Relaxed structures from a DFT study of H on N's site in Si2ON2 (Cmc21)

They can include metastable forms and reference structures, such as a clean host or a free molecule. Learned potentials proposed many of the starting structures, and made any amorphous part.

A periodic cell (HN31O16Si32, charge +2), relaxed in r2SCAN:
80
Lattice="8.8846 -5.5009 0 -8.8846 -5.5009 0 0 -5.5009 -9.712" pbc="T T T"
Si 2.846 -12.828 -9.694
Si -7.335 -10.124 -9.668
Si 1.479 -10.077 -9.68
O -4.372 -12.675 -9.45
O -0.083 -9.782 -9.462
O -0.017 -15.405 -9.405
O 4.421 -12.597 -9.428
N -2.465 -14.485 -8.993
N -1.909 -11.726 -8.973
N 6.928 -11.748 -9.002
N -2.597 -8.992 -8.97
N 2.419 -14.343 -8.895
N -6.865 -11.619 -8.947
N 1.969 -11.55 -8.915
N 2.22 -8.671 -8.779
Si 1.442 -7.143 -7.731
Si -1.573 -11.873 -7.296
Si 1.553 -11.771 -7.253
Si -2.891 -9.14 -7.285
Si 6.067 -9.136 -7.332
Si -5.937 -8.903 -7.292
Si -1.612 -6.41 -7.339
O 4.479 -9.508 -7.156
Si 2.938 -9.125 -7.192
O -0.018 -6.843 -7.182
O 0.008 -12.169 -7.03
O -4.489 -9.485 -6.982
N -2.485 -13.135 -6.554
N 6.97 -10.395 -6.578
N 2.528 -12.991 -6.487
N -1.968 -10.372 -6.538
N 1.932 -10.29 -6.473
N -2.536 -7.622 -6.546
N 2.525 -7.589 -6.502
H -6.83 -10.054 -6.355
Si -1.598 -10.215 -4.862
Si 6.029 -7.47 -4.878
Si -2.85 -7.447 -4.859
Si -1.558 -4.712 -4.908
Si 1.536 -10.12 -4.803
Si 2.87 -7.383 -4.834
Si -5.976 -7.322 -4.802
Si 1.602 -4.579 -4.759
O 0.037 -4.299 -4.806
O -0.039 -9.833 -4.607
O 4.455 -7.127 -4.638
O -4.404 -7.034 -4.583
N -1.924 -11.739 -4.119
N 1.954 -11.617 -4.056
N -2.541 -8.976 -4.124
N 6.396 -8.991 -4.133
N -6.356 -8.852 -4.071
N 2.436 -8.858 -4.06
N -1.859 -6.226 -4.14
N 2.001 -6.089 -4.09
Si -2.891 -3.615 -2.46
Si -2.844 -9.111 -2.441
Si 2.85 -9.033 -2.4
Si 7.316 -6.378 -2.441
Si -7.325 -6.277 -2.393
Si -1.551 -6.343 -2.449
Si 1.597 -6.256 -2.395
Si 2.916 -3.527 -2.394
O 0.011 -12.188 -2.156
O 4.414 -9.403 -2.205
O 0.034 -6.585 -2.182
O -4.422 -9.4 -2.137
N -1.924 -10.36 -1.701
N -2.445 -7.604 -1.7
N 6.367 -7.611 -1.696
N -6.336 -7.506 -1.672
N -1.982 -4.855 -1.691
N 1.921 -10.265 -1.625
N 2.503 -7.507 -1.646
N 1.948 -4.728 -1.621
Si -2.792 -7.477 -0.027
Si -5.922 -7.308 -0.048
Si -1.638 -4.702 -0.018
Si 7.314 -4.736 -0.029
Si -2.909 -1.968 -0.028

A periodic cell (HN31O16Si32), relaxed in r2SCAN:
80
Lattice="8.8846 -5.5009 0 -8.8846 -5.5009 0 0 -5.5009 -9.712" pbc="T T T"
Si 1.59 -10.126 -9.698
Si 2.91 -7.375 -9.678
Si 2.789 -12.931 -9.634
Si -7.351 -10.16 -9.609
O 4.383 -12.722 -9.452
O -4.397 -12.546 -9.476
O 0.009 -9.804 -9.492
O -0.063 -15.446 -9.426
N -2.516 -14.445 -8.992
N -1.873 -11.703 -8.972
N 6.8 -11.703 -9.011
N -2.535 -8.975 -8.968
N -6.953 -11.689 -8.906
N 1.959 -11.617 -8.91
N 2.524 -8.891 -8.928
N 2.333 -14.392 -8.765
Si 1.293 -6.627 -7.37
Si -1.687 -6.458 -7.367
Si -1.528 -11.838 -7.293
Si -2.951 -9.135 -7.295
Si 2.916 -9.058 -7.26
Si 6.067 -9.117 -7.312
O -0.222 -7.205 -7.344
Si 1.611 -11.748 -7.232
Si -6.073 -9.022 -7.055
O 0.046 -12.111 -6.994
O -4.514 -9.514 -7.032
O 4.486 -9.388 -7.009
H 1.016 -5.397 -6.659
N -2.405 -13.122 -6.554
N 7.01 -10.401 -6.605
N 2.605 -12.908 -6.451
N -1.977 -10.343 -6.541
N 1.946 -10.238 -6.483
N -2.672 -7.597 -6.546
N 2.469 -7.551 -6.525
Si 1.767 -4.486 -4.998
Si -1.607 -10.177 -4.87
Si 6.077 -7.471 -4.892
Si -2.876 -7.401 -4.854
Si 2.89 -7.365 -4.868
Si -1.447 -4.697 -4.936
Si 1.541 -10.077 -4.819
Si -5.962 -7.261 -4.764
O 0.131 -4.295 -4.83
O 4.493 -7.188 -4.69
O -0.045 -9.807 -4.62
O -4.392 -6.948 -4.478
N -1.827 -6.205 -4.162
N 2.103 -6.02 -4.153
N -1.936 -11.701 -4.119
N 6.484 -8.979 -4.144
N -2.546 -8.937 -4.123
N 1.962 -11.55 -4.025
N -6.351 -8.772 -4.036
N 2.418 -8.816 -4.049
Si -1.509 -6.324 -2.468
Si 1.651 -6.233 -2.468
Si -2.854 -3.611 -2.482
Si -2.86 -9.063 -2.439
Si 2.854 -9.022 -2.392
Si -7.312 -6.251 -2.361
Si 7.306 -6.34 -2.442
Si 2.887 -3.488 -2.386
O 4.438 -9.391 -2.27
O 0.077 -6.584 -2.27
O 0 -12.119 -2.164
O -4.43 -9.326 -2.129
N -1.963 -10.33 -1.704
N -2.424 -7.565 -1.693
N 6.373 -7.598 -1.71
N -1.937 -4.836 -1.693
N 1.981 -4.751 -1.655
N 1.951 -10.253 -1.575
N -6.379 -7.493 -1.623
N 2.485 -7.519 -1.627
Si -2.829 -7.416 -0.021
Si -1.557 -4.675 -0.014
Si 7.253 -4.713 -0.025
Si -2.937 -1.983 -0.045

A periodic cell (HN31O16Si32, charge -2), relaxed in r2SCAN:
80
Lattice="8.8846 -5.5009 0 -8.8846 -5.5009 0 0 -5.5009 -9.712" pbc="T T T"
Si 2.865 -12.901 -9.651
Si 1.579 -10.137 -9.678
O -0.029 -15.336 -9.603
Si 2.844 -7.378 -9.623
O -4.431 -12.6 -9.484
O 4.452 -12.555 -9.487
Si -7.305 -10.148 -9.542
O -0.013 -9.838 -9.454
N -2.51 -14.458 -8.984
N -1.932 -11.706 -8.968
N 6.928 -11.709 -9.003
N -2.548 -8.963 -8.975
N 2.494 -14.363 -8.877
N 1.958 -11.632 -8.913
N 2.494 -8.911 -8.906
N -6.902 -11.65 -8.794
H -7.869 -10.021 -7.414
Si -1.568 -11.837 -7.293
Si -2.992 -9.114 -7.297
Si 6.032 -9.131 -7.307
Si -1.6 -6.426 -7.329
Si 1.596 -11.767 -7.238
Si 2.873 -9.05 -7.234
O -4.542 -9.454 -7.051
Si -6.203 -9.072 -7.101
O -0.1 -6.985 -7.148
Si 1.419 -6.261 -7.057
O 0.009 -12.1 -7.027
O 4.458 -9.433 -7.043
N -2.446 -13.123 -6.552
N 6.958 -10.39 -6.58
N -2.622 -7.589 -6.555
N 2.556 -12.925 -6.475
N -2.005 -10.337 -6.545
N 1.924 -10.265 -6.474
N 2.522 -7.584 -6.465
Si 1.755 -4.772 -5.207
Si -1.61 -10.177 -4.878
Si 6.085 -7.492 -4.875
Si -2.903 -7.41 -4.869
Si -1.432 -4.718 -4.931
Si 1.551 -10.137 -4.803
Si -6.028 -7.388 -4.786
Si 2.903 -7.437 -4.815
O 0.137 -4.384 -4.84
O -0.044 -9.837 -4.614
O 4.516 -7.267 -4.592
O -4.438 -7.023 -4.521
N -1.935 -11.703 -4.125
N 6.53 -8.983 -4.121
N -6.408 -8.89 -4.075
N -2.549 -8.944 -4.122
N -1.876 -6.214 -4.141
N 1.946 -11.624 -4.021
N 2.444 -8.91 -4.014
N 2.151 -6.119 -4.046
Si -1.514 -6.349 -2.459
Si -2.827 -3.614 -2.469
Si -2.909 -9.074 -2.444
Si 2.871 -9.064 -2.353
Si 1.657 -6.277 -2.435
Si 7.303 -6.33 -2.446
Si 2.819 -3.528 -2.425
Si -7.302 -6.271 -2.344
O -0.01 -12.08 -2.155
O 4.474 -9.399 -2.249
O 0.065 -6.634 -2.243
O -4.475 -9.329 -2.147
N -2.019 -10.342 -1.7
N -2.452 -7.58 -1.689
N 6.408 -7.603 -1.702
N -1.926 -4.852 -1.683
N -6.436 -7.543 -1.59
N 2.515 -7.542 -1.618
N 1.949 -4.783 -1.627
N 2.007 -10.307 -1.545
Si -2.867 -7.439 -0.018
Si -1.578 -4.684 -0.002
Si 7.297 -4.697 -0.036
Si -2.886 -1.945 -0.033

A periodic cell (HN31O16Si32, charge -4), relaxed in r2SCAN:
80
Lattice="8.8846 -5.5009 0 -8.8846 -5.5009 0 0 -5.5009 -9.712" pbc="T T T"
Si 2.863 -12.97 -9.661
Si -2.891 -12.935 -9.7
Si -1.575 -10.177 -9.7
Si 1.602 -10.182 -9.682
Si 2.805 -7.409 -9.683
O -0.013 -15.295 -9.605
Si -7.289 -10.192 -9.649
O -4.459 -12.615 -9.467
O 4.452 -12.571 -9.514
O 0.001 -9.88 -9.472
N 2.538 -14.457 -8.962
N -2.49 -14.444 -8.954
N 6.916 -11.67 -8.97
N -2.497 -8.933 -8.955
N 1.8 -6.26 -9.04
N -1.954 -11.692 -8.949
N 1.96 -11.684 -8.935
N 2.519 -8.947 -8.938
Si -1.545 -11.833 -7.278
Si -2.956 -9.093 -7.275
Si 6.047 -9.128 -7.272
Si 2.873 -9.016 -7.251
Si -1.513 -6.401 -7.299
Si 1.647 -11.83 -7.244
O -0.015 -6.913 -7.218
H -7.984 -9.712 -7.144
Si -6.272 -9.428 -7.108
Si 1.546 -6.02 -7.117
O 0.028 -12.107 -7.047
O -4.476 -9.422 -7.03
O 4.469 -9.431 -7.047
N -2.45 -13.103 -6.528
N 2.597 -12.989 -6.532
N 6.992 -10.365 -6.522
N -1.948 -10.325 -6.532
N 1.937 -10.27 -6.517
N -2.535 -7.577 -6.529
N 2.555 -7.534 -6.518
Si 1.553 -4.71 -5.192
Si -1.566 -10.179 -4.867
Si -6.028 -7.457 -4.865
Si 6.035 -7.458 -4.86
Si -2.896 -7.426 -4.863
Si 2.871 -7.374 -4.863
Si 1.599 -10.153 -4.842
Si -1.489 -4.701 -4.84
O 0.001 -9.852 -4.599
O 4.485 -7.138 -4.59
O -4.437 -7.09 -4.537
O 0.008 -4.355 -4.408
N -1.924 -11.702 -4.113
N 1.973 -11.652 -4.085
N 6.393 -8.969 -4.109
N -6.428 -8.893 -4.06
N -2.496 -8.946 -4.102
N 2.494 -8.903 -4.08
N -1.941 -6.211 -4.094
N 2.071 -6.131 -4.043
Si 2.841 -3.556 -2.455
Si -2.889 -9.086 -2.434
Si 2.846 -9.047 -2.403
Si -7.269 -6.31 -2.412
Si -1.544 -6.34 -2.431
Si 1.628 -6.279 -2.441
Si 7.333 -6.337 -2.437
Si -2.867 -3.591 -2.439
O 0.017 -12.135 -2.202
O -4.449 -9.395 -2.166
O 4.444 -9.372 -2.191
O 0.029 -6.626 -2.184
N -1.979 -10.341 -1.689
N 1.956 -10.303 -1.666
N -6.362 -7.558 -1.662
N -2.473 -7.586 -1.661
N 6.423 -7.589 -1.678
N -1.966 -4.841 -1.661
N 2.494 -7.547 -1.641
N 1.96 -4.794 -1.631
Si 7.322 -4.679 -0.016
Si -2.871 -1.923 -0.002

A periodic cell (HN31O16Si32, charge -3, atomic moments summing to 0.4 μB), relaxed in r2SCAN:
80
Lattice="8.8846 -5.5009 0 -8.8846 -5.5009 0 0 -5.5009 -9.712" pbc="T T T"
Si 2.863 -12.938 -9.661
Si -1.578 -10.179 -9.708
Si 1.59 -10.161 -9.684
Si 2.817 -7.393 -9.658
O -0.026 -15.301 -9.637
Si -7.304 -10.166 -9.608
O -4.451 -12.608 -9.484
O 4.451 -12.567 -9.501
O -0.006 -9.863 -9.465
N -2.501 -14.446 -8.966
N -1.95 -11.696 -8.958
N 6.923 -11.681 -8.985
N -2.515 -8.941 -8.963
N 2.513 -14.412 -8.919
N -6.991 -11.696 -8.919
N 1.959 -11.66 -8.93
N 2.504 -8.929 -8.926
H -7.941 -10.015 -7.426
Si -1.557 -11.833 -7.286
Si -2.95 -9.091 -7.283
Si 6.038 -9.125 -7.287
Si -1.545 -6.402 -7.313
Si 1.622 -11.806 -7.249
Si 2.869 -9.027 -7.245
O -0.049 -6.942 -7.191
Si -6.21 -9.247 -7.11
Si 1.471 -6.105 -7.089
O 0.018 -12.111 -7.045
O -4.484 -9.402 -7.024
O 4.461 -9.427 -7.044
N -2.453 -13.107 -6.539
N 2.568 -12.982 -6.518
N 6.984 -10.367 -6.546
N -1.965 -10.327 -6.538
N 1.935 -10.276 -6.501
N -2.559 -7.574 -6.539
N 2.53 -7.551 -6.499
Si 1.62 -4.746 -5.195
Si -1.585 -10.176 -4.87
Si 6.048 -7.468 -4.867
Si -2.903 -7.419 -4.867
Si -1.484 -4.706 -4.87
Si 1.577 -10.149 -4.829
Si -6.033 -7.433 -4.838
Si 2.88 -7.401 -4.848
O -0.018 -9.846 -4.604
O 4.491 -7.181 -4.595
O 0.047 -4.373 -4.555
O -4.446 -7.063 -4.546
N -1.932 -11.701 -4.12
N 1.954 -11.648 -4.064
N 6.432 -8.972 -4.114
N -6.413 -8.905 -4.08
N -2.524 -8.944 -4.113
N 2.474 -8.91 -4.056
N -1.929 -6.21 -4.11
N 2.101 -6.125 -4.05
Si -2.904 -9.078 -2.44
Si 2.855 -9.055 -2.385
Si -7.291 -6.292 -2.388
Si -1.537 -6.342 -2.443
Si 1.635 -6.279 -2.443
Si 7.311 -6.331 -2.443
Si -2.856 -3.598 -2.449
Si 2.824 -3.546 -2.446
O -0.002 -12.101 -2.182
O -4.468 -9.357 -2.16
O 4.452 -9.382 -2.207
O 0.04 -6.63 -2.215
N -2.012 -10.342 -1.696
N -2.466 -7.583 -1.674
N 6.414 -7.594 -1.688
N -1.951 -4.843 -1.671
N 1.979 -10.307 -1.616
N -6.414 -7.554 -1.632
N 2.499 -7.546 -1.633
N 1.951 -4.792 -1.633
Si -2.884 -7.434 -0.003
Si 7.304 -4.681 -0.031
Si -2.876 -1.928 -0.015

A periodic cell (HN31O16Si32, charge -1, atomic moments summing to 0.5 μB), relaxed in r2SCAN:
80
Lattice="8.8846 -5.5009 0 -8.8846 -5.5009 0 0 -5.5009 -9.712" pbc="T T T"
Si -1.563 -10.195 -9.71
Si 1.588 -10.134 -9.683
Si 2.87 -7.38 -9.664
O -0.04 -15.35 -9.583
Si 2.843 -12.922 -9.637
Si -7.325 -10.156 -9.609
O -4.419 -12.579 -9.486
O 4.436 -12.645 -9.453
O 0.001 -9.836 -9.456
N -2.522 -14.464 -8.977
N -1.905 -11.717 -8.962
N 6.912 -11.719 -8.989
N -2.529 -8.978 -8.961
N -6.93 -11.666 -8.875
N 1.971 -11.628 -8.912
N 2.504 -8.897 -8.925
N 2.411 -14.385 -8.823
Si -1.542 -11.846 -7.285
Si -2.952 -9.128 -7.287
Si 6.023 -9.119 -7.298
Si -1.63 -6.431 -7.314
H 0.789 -4.853 -7.343
Si 1.609 -11.751 -7.238
Si 2.862 -9.005 -7.248
Si 1.354 -6.286 -7.206
Si -6.108 -9.045 -7.092
O -0.133 -7.02 -7.094
O 0.036 -12.112 -7.01
O -4.513 -9.483 -7.031
O 4.441 -9.369 -7.018
N 6.934 -10.394 -6.572
N -2.425 -13.124 -6.543
N 2.588 -12.921 -6.472
N -1.979 -10.346 -6.535
N 1.924 -10.234 -6.487
N -2.636 -7.6 -6.542
N 2.486 -7.504 -6.5
Si 1.775 -4.66 -5.085
Si -1.6 -10.183 -4.864
Si 6.088 -7.485 -4.873
Si -2.888 -7.416 -4.853
Si -1.45 -4.719 -4.929
O 0.137 -4.399 -4.872
Si 1.549 -10.107 -4.815
Si 2.903 -7.397 -4.845
Si -5.999 -7.337 -4.782
O -0.038 -9.825 -4.6
O 4.511 -7.233 -4.628
O -4.421 -7.013 -4.496
N -1.93 -11.706 -4.114
N 6.53 -8.979 -4.117
N -6.393 -8.855 -4.077
N -2.543 -8.949 -4.116
N -1.864 -6.214 -4.137
N 2.138 -6.087 -4.066
N 1.952 -11.598 -4.038
N 2.446 -8.868 -4.043
Si -1.514 -6.351 -2.453
Si -2.823 -3.616 -2.464
Si -2.893 -9.08 -2.438
Si 2.88 -9.045 -2.384
Si -7.302 -6.264 -2.366
Si 1.652 -6.273 -2.432
Si 7.306 -6.338 -2.435
Si 2.842 -3.524 -2.417
O 4.472 -9.395 -2.262
O 0 -12.09 -2.158
O -4.464 -9.342 -2.158
O 0.069 -6.631 -2.247
N -2.014 -10.35 -1.691
N -2.444 -7.586 -1.684
N 6.407 -7.609 -1.69
N -1.924 -4.855 -1.677
N 1.999 -10.285 -1.582
N -6.408 -7.528 -1.626
N 2.513 -7.542 -1.614
N 1.955 -4.775 -1.638
Si -2.853 -7.438 -0.012
Si 7.28 -4.706 -0.026
Si -2.887 -1.968 -0.021

A periodic cell (HN31O16Si32, charge +1, atomic moments summing to 0.5 μB), relaxed in r2SCAN:
80
Lattice="8.8846 -5.5009 0 -8.8846 -5.5009 0 0 -5.5009 -9.712" pbc="T T T"
Si 2.814 -12.898 -9.689
Si -7.351 -10.167 -9.658
Si 2.908 -7.393 -9.706
O -4.412 -12.556 -9.474
O -0.007 -9.795 -9.483
O -0.043 -15.415 -9.406
O 4.395 -12.671 -9.436
N -2.516 -14.439 -8.982
N -1.9 -11.694 -8.968
N 6.852 -11.7 -8.988
N -2.536 -8.962 -8.962
N 2.39 -14.395 -8.859
N -6.944 -11.684 -8.927
N 1.933 -11.63 -8.942
N 2.505 -8.898 -8.948
Si 1.416 -6.571 -7.351
Si -1.56 -11.84 -7.291
Si 1.559 -11.755 -7.27
Si -2.902 -9.12 -7.288
Si 2.902 -9.086 -7.283
Si 6.03 -9.093 -7.309
Si -1.678 -6.389 -7.328
Si -5.97 -8.918 -7.228
O -0.134 -6.914 -7.149
O 0.014 -12.146 -7.006
O -4.491 -9.501 -7.017
O 4.461 -9.422 -7.029
N 6.954 -10.359 -6.578
H 1.561 -5.227 -6.588
N -2.464 -13.098 -6.545
N 2.559 -12.939 -6.487
N -1.965 -10.339 -6.532
N 1.923 -10.263 -6.51
N -2.622 -7.589 -6.542
N 2.508 -7.575 -6.527
Si -1.596 -10.178 -4.858
Si 2.895 -7.406 -4.858
Si 6.053 -7.449 -4.872
Si -1.534 -4.689 -4.914
Si 1.651 -4.572 -4.865
Si 1.539 -10.111 -4.836
Si -2.877 -7.415 -4.85
Si -5.986 -7.307 -4.794
O 0.064 -4.309 -4.821
O -0.034 -9.809 -4.616
O 4.474 -7.143 -4.638
O -4.419 -7.005 -4.529
N -1.934 -11.697 -4.108
N 1.937 -11.604 -4.06
N 6.442 -8.959 -4.122
N -2.535 -8.939 -4.115
N 2.449 -8.871 -4.071
N -6.363 -8.838 -4.079
N -1.877 -6.195 -4.142
N 2.033 -6.092 -4.143
Si -1.543 -6.326 -2.454
Si 1.609 -6.276 -2.451
Si -2.868 -3.599 -2.457
Si -2.86 -9.073 -2.433
Si 2.858 -9.053 -2.408
Si -7.326 -6.283 -2.389
Si 7.304 -6.34 -2.43
Si 2.891 -3.528 -2.4
O -0.005 -12.151 -2.159
O -4.434 -9.371 -2.152
O 4.433 -9.408 -2.228
O 0.041 -6.615 -2.247
N -1.947 -10.326 -1.689
N -2.458 -7.567 -1.689
N 6.362 -7.586 -1.692
N -6.377 -7.522 -1.657
N 2.494 -7.536 -1.658
N -1.943 -4.829 -1.687
N 1.953 -4.774 -1.677
N 1.932 -10.279 -1.615
Si -2.843 -7.416 -0.017
Si -1.572 -4.674 -0.011
Si 7.271 -4.697 -0.011
Si 1.564 -4.626 -0.005
Si -2.92 -1.958 -0.025

A periodic cell (HN31O16Si32, charge +1, atomic moments summing to 0.5 μB), relaxed in r2SCAN:
80
Lattice="8.8846 -5.5009 0 -8.8846 -5.5009 0 0 -5.5009 -9.712" pbc="T T T"
Si 2.857 -7.399 -9.679
Si -7.357 -10.168 -9.649
O -4.458 -12.568 -9.465
O -0.026 -9.824 -9.466
O -0.048 -15.379 -9.418
O 4.402 -12.64 -9.44
N -2.541 -14.442 -8.969
N -1.941 -11.7 -8.959
N 6.871 -11.7 -8.972
N 1.924 -11.644 -8.953
N -2.528 -8.956 -8.957
N 2.43 -14.386 -8.924
N 2.467 -8.909 -8.938
N -6.952 -11.654 -8.843
Si -1.575 -11.857 -7.286
Si 1.545 -11.781 -7.283
Si -2.867 -9.119 -7.283
Si 2.858 -9.103 -7.276
Si 5.987 -9.089 -7.299
Si -5.911 -8.887 -7.318
Si -1.689 -6.367 -7.304
Si 1.432 -6.519 -7.229
O -0.133 -6.812 -7.066
O 0 -12.194 -7.029
O -4.454 -9.482 -7.036
O 4.421 -9.429 -7.03
N 6.891 -10.352 -6.557
N -2.504 -13.094 -6.53
N 2.569 -12.951 -6.524
N -1.94 -10.344 -6.526
N 1.885 -10.288 -6.51
H -6.777 -9.929 -6.495
N -2.606 -7.592 -6.53
N 2.493 -7.606 -6.483
Si 6.026 -7.45 -4.854
Si -1.601 -4.706 -4.896
Si 1.564 -4.718 -4.854
Si -1.593 -10.189 -4.845
Si 1.534 -10.168 -4.829
Si 2.882 -7.467 -4.817
Si -6.028 -7.389 -4.822
Si -2.904 -7.442 -4.842
O 0.004 -4.363 -4.809
O -0.031 -9.84 -4.576
O 4.449 -7.148 -4.597
O -4.462 -7.099 -4.524
N -1.952 -11.703 -4.099
N 1.908 -11.678 -4.069
N -2.531 -8.954 -4.104
N 2.471 -8.951 -4.06
N 6.408 -8.962 -4.104
N -6.421 -8.939 -4.131
N -1.94 -6.205 -4.119
N 1.978 -6.188 -4.097
Si -2.898 -9.088 -2.43
Si 2.853 -9.099 -2.39
Si -7.35 -6.32 -2.391
Si -1.587 -6.345 -2.437
Si 1.561 -6.327 -2.419
Si 7.28 -6.34 -2.42
Si -2.883 -3.603 -2.435
Si 2.841 -3.57 -2.426
O -4.476 -9.396 -2.192
O 4.428 -9.427 -2.182
O -0.008 -6.662 -2.216
O -0.032 -12.151 -2.149
N -1.981 -10.33 -1.673
N -2.514 -7.579 -1.678
N 2.481 -7.568 -1.668
N 6.35 -7.589 -1.681
N -1.956 -4.838 -1.678
N 1.914 -4.81 -1.676
N 1.928 -10.327 -1.605
N -6.426 -7.566 -1.645
Si -2.888 -7.423 -0.006
Si 2.825 -7.386 -0.006
Si -1.59 -4.686 -0.005
Si 7.264 -4.689 0
Si 1.542 -4.64 -0.003
Si -2.912 -1.952 -0.013

A periodic cell (HN31O16Si32, charge +1, atomic moments summing to 0.5 μB), relaxed in r2SCAN:
80
Lattice="8.8846 -5.5009 0 -8.8846 -5.5009 0 0 -5.5009 -9.712" pbc="T T T"
Si -7.314 -10.164 -9.68
Si 2.876 -7.409 -9.695
O -4.441 -12.58 -9.468
O 4.444 -12.59 -9.46
O -0.004 -9.829 -9.47
O 0 -15.354 -9.431
N -2.504 -14.429 -8.969
N 2.511 -14.394 -8.99
N -1.936 -11.684 -8.965
N 1.949 -11.656 -8.975
N 6.928 -11.683 -8.973
N -2.494 -8.934 -8.967
N -6.917 -11.647 -8.854
N 2.481 -8.912 -8.947
Si -5.881 -8.922 -7.372
Si -1.558 -11.842 -7.294
Si 1.565 -11.803 -7.306
Si -2.821 -9.095 -7.292
Si 2.874 -9.102 -7.286
Si 6.005 -9.07 -7.301
Si -1.644 -6.33 -7.301
Si 1.5 -6.47 -7.226
O 0.014 -12.192 -7.053
O -4.404 -9.446 -7.039
O 4.439 -9.413 -7.049
O -0.068 -6.682 -7.032
H -6.748 -10.011 -6.672
N 2.558 -13.001 -6.555
N 6.901 -10.328 -6.55
N -2.496 -13.072 -6.535
N -1.903 -10.327 -6.534
N 1.92 -10.31 -6.529
N -2.533 -7.577 -6.534
N 2.512 -7.6 -6.488
Si -1.556 -10.181 -4.853
Si -6.015 -7.432 -4.859
Si -2.875 -7.439 -4.852
Si 6.035 -7.43 -4.858
Si -1.602 -4.689 -4.888
Si 1.572 -10.194 -4.847
Si 2.899 -7.482 -4.815
Si 1.55 -4.773 -4.838
O 0.005 -4.364 -4.774
O 0.011 -9.848 -4.587
O -4.448 -7.129 -4.577
O 4.459 -7.124 -4.594
N -6.398 -8.986 -4.162
N -1.932 -11.691 -4.105
N 1.931 -11.714 -4.097
N 2.519 -8.982 -4.078
N -2.491 -8.945 -4.109
N 6.412 -8.941 -4.104
N -1.941 -6.19 -4.115
N 1.963 -6.235 -4.084
Si -2.871 -9.084 -2.438
Si 2.883 -9.111 -2.404
Si 1.566 -6.35 -2.411
Si -7.322 -6.341 -2.417
Si -1.578 -6.336 -2.437
Si 7.31 -6.329 -2.429
Si -2.861 -3.586 -2.433
Si 2.865 -3.596 -2.447
O -0.006 -12.157 -2.163
O -4.449 -9.412 -2.215
O 4.456 -9.423 -2.17
O -0.004 -6.671 -2.197
N -1.942 -10.317 -1.676
N -6.402 -7.586 -1.664
N -2.509 -7.571 -1.685
N 2.51 -7.578 -1.686
N 6.38 -7.572 -1.685
N -1.932 -4.824 -1.684
N 1.935 -4.826 -1.686
N 1.955 -10.347 -1.635
Si -2.869 -7.417 -0.012
Si 2.876 -7.38 -0.032
Si -1.57 -4.676 -0.012
Si 7.309 -4.668 -0.005
Si 1.562 -4.648 -0.013
Si -2.871 -1.926 -0.016

A periodic cell (HN31O16Si32, charge -2), relaxed in r2SCAN:
80
Lattice="8.8846 -5.5009 0 -8.8846 -5.5009 0 0 -5.5009 -9.712" pbc="T T T"
Si 2.88 -12.901 -9.659
Si 1.607 -10.13 -9.691
O -0.012 -15.334 -9.636
Si 2.873 -7.373 -9.64
O -4.401 -12.591 -9.501
O 4.471 -12.574 -9.488
Si -7.292 -10.15 -9.55
O 0.014 -9.83 -9.468
N -2.49 -14.462 -8.99
N -1.894 -11.712 -8.977
N 6.948 -11.712 -9.009
N -2.52 -8.968 -8.982
N 2.492 -14.356 -8.871
N 1.979 -11.626 -8.924
N 2.523 -8.904 -8.921
N -6.876 -11.649 -8.809
H -7.948 -10.123 -7.444
Si -1.539 -11.843 -7.299
Si -2.955 -9.116 -7.303
Si 6.051 -9.134 -7.313
Si -1.577 -6.427 -7.335
Si 1.625 -11.755 -7.246
Si 2.894 -9.036 -7.245
O -0.079 -6.991 -7.152
O -4.506 -9.452 -7.053
Si -6.154 -9.047 -7.109
Si 1.427 -6.235 -7.073
O 0.04 -12.1 -7.026
O 4.477 -9.427 -7.048
N -2.419 -13.127 -6.558
N 6.973 -10.395 -6.583
N -1.973 -10.342 -6.55
N -2.593 -7.594 -6.559
N 2.611 -12.901 -6.49
N 1.941 -10.249 -6.485
N 2.545 -7.569 -6.48
Si 1.76 -4.774 -5.225
Si -1.582 -10.181 -4.881
Si 6.105 -7.494 -4.882
Si -2.873 -7.413 -4.873
Si -1.417 -4.717 -4.936
Si 1.576 -10.13 -4.812
Si -5.995 -7.378 -4.796
Si 2.925 -7.426 -4.83
O 0.151 -4.374 -4.842
O -0.019 -9.835 -4.615
O 4.538 -7.256 -4.603
O -4.407 -7.024 -4.521
N -1.909 -11.708 -4.133
N 6.542 -8.986 -4.127
N -6.381 -8.891 -4.104
N -2.522 -8.948 -4.13
N -1.848 -6.215 -4.146
N 2.173 -6.112 -4.054
N 1.972 -11.62 -4.033
N 2.468 -8.901 -4.026
Si -2.887 -9.078 -2.454
Si -1.49 -6.352 -2.464
Si 7.326 -6.333 -2.453
Si -2.808 -3.616 -2.473
Si 2.892 -9.06 -2.365
Si -7.276 -6.264 -2.355
Si 1.681 -6.272 -2.444
Si 2.84 -3.526 -2.448
O 4.493 -9.395 -2.25
O 0.016 -12.075 -2.166
O -4.455 -9.327 -2.169
O 0.09 -6.63 -2.249
N -2.009 -10.35 -1.707
N -2.422 -7.588 -1.697
N 6.435 -7.607 -1.706
N -1.907 -4.856 -1.689
N 2.029 -10.301 -1.553
N -6.41 -7.54 -1.609
N 2.538 -7.539 -1.626
N 1.972 -4.777 -1.64
Si -2.838 -7.442 -0.026
Si -1.549 -4.686 -0.01
Si 7.314 -4.7 -0.046
Si -2.863 -1.95 -0.038
